Relaxed structures: BaSrZrTiO6

A uniaxial stress strained BaSrZrTiO6 along [010]. Positive strain is tensile. Indices refer to the conventional cell of the ordered crystal (Pmmm). On the tetragonal axes of the simpler crystal in which Sr and Ba aren't told apart, [010] is of the type <100>. The atoms and the rest of the lattice relaxed, so that the only stress is the imposed one.

BaSrZrTiO6 (Pmmm), -0.8% uniaxial strain along [010], relaxed in PBE (VASP):
{"group": "Pmmm", "cell": {"a": 4.123, "b": 5.725, "c": 5.788}, "sites": [["Ba", "1f", 0.5, 0.5, 0], ["O", "1b", 0.5, 0, 0], ["O", "1h", 0.5, 0.5, 0.5], ["O", "4u", 0, 0.2547, 0.2608], ["Sr", "1d", 0.5, 0, 0.5], ["Ti", "1g", 0, 0.5, 0.5], ["Zr", "1a", 0, 0, 0]]}

BaSrZrTiO6 (Pmmm), -1.6% uniaxial strain along [010], relaxed in PBE (VASP):
{"group": "Pmmm", "cell": {"a": 4.13, "b": 5.678, "c": 5.802}, "sites": [["Ba", "1f", 0.5, 0.5, 0], ["O", "1b", 0.5, 0, 0], ["O", "1h", 0.5, 0.5, 0.5], ["O", "4u", 0, 0.2546, 0.261], ["Sr", "1d", 0.5, 0, 0.5], ["Ti", "1g", 0, 0.5, 0.5], ["Zr", "1a", 0, 0, 0]]}

BaSrZrTiO6 (Pmmm), -2.4% uniaxial strain along [010], relaxed in PBE (VASP):
{"group": "Pmmm", "cell": {"a": 4.137, "b": 5.632, "c": 5.816}, "sites": [["Ba", "1f", 0.5, 0.5, 0], ["O", "1b", 0.5, 0, 0], ["O", "1h", 0.5, 0.5, 0.5], ["O", "4u", 0, 0.2545, 0.2611], ["Sr", "1d", 0.5, 0, 0.5], ["Ti", "1g", 0, 0.5, 0.5], ["Zr", "1a", 0, 0, 0]]}

BaSrZrTiO6 (Pmmm), -2.4% uniaxial strain along [010], other dimensions held, relaxed in PBE (VASP):
{"group": "Pmmm", "cell": {"a": 4.116, "b": 5.632, "c": 5.775}, "sites": [["Ba", "1f", 0.5, 0.5, 0], ["O", "1b", 0.5, 0, 0], ["O", "1h", 0.5, 0.5, 0.5], ["O", "4u", 0, 0.2545, 0.2612], ["Sr", "1d", 0.5, 0, 0.5], ["Ti", "1g", 0, 0.5, 0.5], ["Zr", "1a", 0, 0, 0]]}
